Tetragonal Sb2AlAs3 from first principles

Sb2AlAs3 was derived from In2AlP3 (I-4m2; itself made from InP by substitution) by replacing P by As, then replacing In by Sb.

The geometry is from PBE (VASP, 450 eV cutoff) under symmetry constraints. Values from the machine-learned potential PET-OMAD-S and LAK (VASP) follow a separate relaxation.

Computing times, on virtual CPUs of a shared server
Method | k-points | One run
PBE (VASP) | 9×9×9 | 1.7 min on 1 CPU
LAK (VASP) | 9×9×9 | 2.7 min on 2 CPUs
HSE06 (VASP) | 5×5×5 | 4 min on 8 CPUs
PET-OMAD-S | n/a | under 1 s on 1 CPU
One run is the wall time to compute the 6-atom cell from scratch, at fixed geometry with those k-points, plus any analysis of its bands, orbitals and charges, which differs between methods.

A machine-learned potential finds that this structure, once disturbed, distorts and gains at least 154 meV per atom. The density of states is a broadened average over interpolated bands, and can be 20% or more from the value at the Fermi level itself.

Formation energy (eV/atom): PBE gives 0.077, PET-OMAD-S gives 0.163, LAK gives 0.084
Volume per atom (Å³): PBE gives 29.37, PET-OMAD-S gives 27.96, LAK gives 30.14
Density of states at E_F (states/eV per atom): PBE gives 0.34, LAK gives 0.33
Highest phonon at Γ (cm⁻¹): PBE gives 324, PET-OMAD-S gives 330

It has no band gap in PBE, and the states at the Fermi level are mainly As p and Sb p.

At 0 K, PBE finds a vibration that is very soft or unstable. In PBE it is unstable against its elements.

{"space_group": "I-4m2 (No. 119)", "abc_angstrom": [4.091, 4.091, 21.054], "angles": [90, 90, 90], "sites": [["Al", "2b", 0, 0, 0.5], ["As", "4f", 0, 0.5, 0.0668], ["As", "2d", 0.5, 0, 0.25], ["Sb", "4e", 0, 0, 0.1559]]}